Crystal record: Ca4In4SbAs3 (R3m)

Ca4In4SbAs3 was built from CaInSb (R3m; itself made from CaGe2 by substitution) by replacing 75% of the Sb by As in an ordered pattern.

We optimised the atoms and lattice with plane-wave PBEsol, keeping the symmetry. For comparison we relaxed it with the machine-learned potential PET-OMAD-S.

Computing times, on virtual CPUs of a shared Intel Xeon (Granite Rapids) server
Method | k-points | One run
PBEsol | 4×4×4 | 42 s on 1 CPU
PET-OMAD-S | n/a | under 1 s on 1 CPU
One run is the wall time to compute the 12-atom cell from scratch, at fixed geometry with those k-points, plus any analysis of its bands, orbitals and charges, which differs between methods.

Property | PBEsol | PET-OMAD-S
Formation energy (eV/atom) | −0.610 | −0.620
Volume per atom (Å³) | 27.61 | 27.57
Bulk modulus (GPa) | n/a | 43

It has no band gap in PBEsol.

At 0 K, PBEsol finds a vibration that is very soft or unstable. Its PBEsol energy of mixing from CaInSb and CaInAs in the R3m structure is +8 meV/atom.

data_Ca4In4SbAs3
_symmetry_space_group_name_H-M 'R3m'
_symmetry_Int_Tables_number 160
_cell_length_a 8.37
_cell_length_b 8.37
_cell_length_c 16.386
_cell_angle_alpha 90
_cell_angle_beta 90
_cell_angle_gamma 120
loop_
_atom_site_label
_atom_site_fract_x
_atom_site_fract_y
_atom_site_fract_z
Ca1 0.3391 0.1695 0.1744
Ca2 0 0 0.5021
In1 0.1538 0.3077 0.0402
In2 0 0 0.7024
As1 0.0032 0.5016 0.2849
Sb1 0 0 0.2969